Magnetic moments of CdFe2O4 (I41/amd)

The starting structure is Materials Project mp-21333.

VASP relaxed the atoms and the lattice in PBE+U, with PBE PAW potentials (O, Fe_pv, Cd), a 520 eV cutoff, Gaussian smearing of 0.05 eV, U = 5.3 eV on Fe d and 5×5×5 k-points along the computed cell's own vectors. r2SCAN was run once at that geometry, with no U, from the same starting spins. The spins are collinear and spin–orbit coupling is left out, so no moment has an orbital part. An atom's moment is the part within a sphere round it, so the atoms' moments needn't add up to the cell's. In a test, such moments on V to Ni lay typically 0.2 to 0.4 μB from measured ordered moments. In a test, a search of spin orders like the one below ended with antiparallel spins for three in four known antiferromagnets, and with parallel ones for seven in eight ferromagnets.

Computing times, on virtual CPUs of a shared server
Method | k-points | Work | Runs | Total CPU time
PBE+U (VASP) | 5×5×5 | 1 cell of 14 atoms, relaxed | 7 | 2 h
r2SCAN (VASP) | 5×5×5 | 1 cell of 14 atoms, fixed geometry | 1 | 24 min
A total includes any relaxation, mostly from another method's geometry, and further runs for band edges, spin states, other properties or references, whose cells and meshes can differ.

The relaxed crystal lies within 0.1 Å of the higher symmetry Fd-3m. In a test of crystals so near a higher symmetry, about one in twenty had stopped over 1 meV per atom short of its minimum. The PBE+U formation energy is against the pure elements, each relaxed by the same method but with no U on Fe. It includes the fitted corrections of Wang et al. (2021) that the Materials Project uses: −0.687 eV for each O and −2.256 eV for each Fe. In a test on known compounds, such values lay typically 0.05 eV per atom from measured enthalpies, and over 0.18 in one case of ten. It doesn't show whether the crystal is stable against other compounds.

The crystal is tetragonal (I41/amd). Its 14-atom cell in JSON:
{"lattice_angstrom": [[0.0, 4.4022, 4.4022], [4.4356, 0.0, 4.4022], [4.4356, 4.4022, 0.0]], "species": ["O", "O", "O", "O", "O", "O", "O", "O", "Fe", "Fe", "Fe", "Fe", "Cd", "Cd"], "fractional": [[0.8591, 0.8564, 0.8564], [0.8219, 0.3936, 0.3936], [0.3936, 0.3909, 0.8219], [0.3936, 0.8219, 0.3909], [0.8564, 0.8591, 0.4281], [0.8564, 0.4281, 0.8591], [0.3909, 0.3936, 0.3936], [0.4281, 0.8564, 0.8564], [0.625, 0.625, 0.125], [0.625, 0.125, 0.625], [0.125, 0.625, 0.625], [0.625, 0.625, 0.625], [0.25, 0.25, 0.25], [0.0, 0.0, 0.0]]}

Spin moments in μB, in the same order of atoms:
PBE+U: 0.08 0.08 −0.08 −0.08 −0.08 −0.08 0.08 0.08 4.29 4.29 −4.29 −4.29 0.00 0.00
r2SCAN: 0.10 0.10 −0.10 −0.10 −0.10 −0.10 0.10 0.10 4.11 4.11 −4.11 −4.11 0.00 0.00

Net spin moment of the 14-atom cell: PBE+U gives 0.00 μB, r2SCAN gives 0.00 μB
Formation energy: PBE+U gives −1.631 eV/atom
Volume: PBE+U gives 12.28 Å³ per atom

In PBE+U the state given has antiparallel spins that cancel, and a gap at the computed k-points. Its spins started with sizes of 5 μB on Fe. The crystal was first relaxed from a start with parallel spins, and two other patterns of signs were then tried at that geometry. The lower lay 24 meV per atom of Fe below the first state, so it was relaxed in its turn and is the one given. The first had parallel spins, with a net moment of 20.00 μB for this cell. An order that wasn't tried may lie lower. The relaxation kept the symmetry of the atoms and their starting spins. Any distortions of under 0.02 Å were then averaged out. The crystal started in the space group Fd-3m and ended in I41/amd. That change may belong to this one state at 0 K, and need not be seen in a sample.